Crystal record: CaCu3 (R-3m)

This crystal was derived from SrCu3 (R-3m) by replacing Sr by Ca.

Method
We optimised the atoms and lattice with plane-wave r2SCAN in our DFT code, keeping the symmetry. For comparison we relaxed it with the hybrid HSE06 (our DFT code).

Computing times, on virtual CPUs of a shared AMD EPYC server
Method | k-points | One run
r2SCAN (our DFT code) | 11×11×11 | 38 s on 1 CPU
r2SCAN+SOC (our DFT code) | 11×11×11 | 1.7 min on 1 CPU
HSE06 (our DFT code) | 9×9×9 | 52 s on 6 CPUs
One run is the wall time to compute the 4-atom cell from scratch, at fixed geometry with those k-points, plus any analysis of its bands, orbitals and charges, which differs between methods.

The plasma energy is the unscreened one, from the bands' slopes on the Fermi surface, which was sampled on a fine grid of its own, and not on the k-mesh. It is not the plasmon's energy, which is shifted by transitions between bands. Among metals that have been measured, Drude fits to optical data mostly come within 10% of such values for simple and noble metals. They are up to about 40% lower for transition metals and their compounds, and lower still for strongly correlated ones. The mean over directions is a root mean square, and can be far from the value in any one direction: here the values in the basal plane and along c differ by a factor of up to 1.8. The resistivity is only the part that phonons cause in a perfect, ordered crystal, by the Boltzmann equation with harmonic phonons and no thermal expansion. In tests, half of 74 compounds measured 1.1 to 2 times r2SCAN's value, or 1.2 to 2.1 times PBEsol's, in part from their defects. A quarter measured more, carbides often several times as much, and a few about a third less than was computed. The mean over directions is the inverse of the mean conductivity, and is near a polycrystal's value. HSE06 tends to make a metal's bands too wide and its moments too large, so a GGA is often nearer to measurement.

Structure
The crystal is trigonal (R-3m). Its primitive cell in extended XYZ format, in Å:
4
Lattice="-4.12 0 0 2.06 -3.568 0 2.06 1.1893 4.91" pbc="T T T"
Cu 2.06 -1.189 2.455
Cu 0 0 2.843
Cu 0 -2.379 2.066
Ca 0 0 0

Properties
Method | Formation energy (eV/atom) | Volume per atom (Å³) | Resistivity from phonons at 300 K (mean over directions), in μΩ cm | Drude plasma energy (mean over directions), in eV
r2SCAN | −0.076 | 18.04 | 9.03 | 6.11
HSE06 | −0.065 | 18.83 | n/a | n/a

It has no band gap in r2SCAN. It has none in HSE06 either. GAM in the program VASP disagrees on the formation energy, giving 0.154 eV/atom.

Stability
At 0 K, r2SCAN finds no imaginary vibration in a supercell of 256 atoms.